Relaxed structures: In2GaAlN4

Biaxial strain was applied to In2GaAlN4 in the (0001) plane. Positive strain is tensile. Indices refer to the conventional cell of the ordered crystal (P3m1). The atoms and the rest of the lattice relaxed, so that the only stress is the imposed one.

In2GaAlN4 (P3m1), -1% biaxial strain in the (0001) plane, relaxed in PBEsol (VASP):
{"group": "P3m1", "cell": {"a": 3.301, "c": 10.997}, "sites": [["Al", "1b", "1/3", "2/3", 0.0079], ["Ga", "1a", 0, 0, 0.2344], ["In", "1a", 0, 0, 0.76], ["In", "1b", "1/3", "2/3", 0.487], ["N", "1a", 0, 0, 0.0576], ["N", "1a", 0, 0, 0.5658], ["N", "1b", "1/3", "2/3", 0.2898], ["N", "1b", "1/3", "2/3", 0.8382]]}

In2GaAlN4 (P3m1), -0.5% biaxial strain in the (0001) plane, relaxed in PBEsol (VASP):
{"group": "P3m1", "cell": {"a": 3.318, "c": 10.963}, "sites": [["Al", "1b", "1/3", "2/3", 0.0081], ["Ga", "1a", 0, 0, 0.2347], ["In", "1a", 0, 0, 0.7605], ["In", "1b", "1/3", "2/3", 0.4876], ["N", "1a", 0, 0, 0.0572], ["N", "1a", 0, 0, 0.5654], ["N", "1b", "1/3", "2/3", 0.2895], ["N", "1b", "1/3", "2/3", 0.8377]]}

In2GaAlN4 (P3m1), +0.5% biaxial strain in the (0001) plane, relaxed in PBEsol (VASP):
{"group": "P3m1", "cell": {"a": 3.351, "c": 10.893}, "sites": [["Al", "1b", "1/3", "2/3", 0.0085], ["Ga", "1a", 0, 0, 0.2352], ["In", "1a", 0, 0, 0.7615], ["In", "1b", "1/3", "2/3", 0.4888], ["N", "1a", 0, 0, 0.0565], ["N", "1a", 0, 0, 0.5646], ["N", "1b", "1/3", "2/3", 0.2889], ["N", "1b", "1/3", "2/3", 0.8368]]}

In2GaAlN4 (P3m1), +1% biaxial strain in the (0001) plane, relaxed in PBEsol (VASP):
{"group": "P3m1", "cell": {"a": 3.368, "c": 10.858}, "sites": [["Al", "1b", "1/3", "2/3", 0.0087], ["Ga", "1a", 0, 0, 0.2355], ["In", "1a", 0, 0, 0.762], ["In", "1b", "1/3", "2/3", 0.4893], ["N", "1a", 0, 0, 0.0562], ["N", "1a", 0, 0, 0.5642], ["N", "1b", "1/3", "2/3", 0.2886], ["N", "1b", "1/3", "2/3", 0.8363]]}

In2GaAlN4 (P3m1), +1% biaxial strain in the (0001) plane, other dimensions held, relaxed in PBEsol (VASP):
{"group": "P3m1", "cell": {"a": 3.368, "c": 10.928}, "sites": [["Al", "1b", "1/3", "2/3", 0.0084], ["Ga", "1a", 0, 0, 0.2352], ["In", "1a", 0, 0, 0.7617], ["In", "1b", "1/3", "2/3", 0.4891], ["N", "1a", 0, 0, 0.0565], ["N", "1a", 0, 0, 0.5645], ["N", "1b", "1/3", "2/3", 0.289], ["N", "1b", "1/3", "2/3", 0.8365]]}
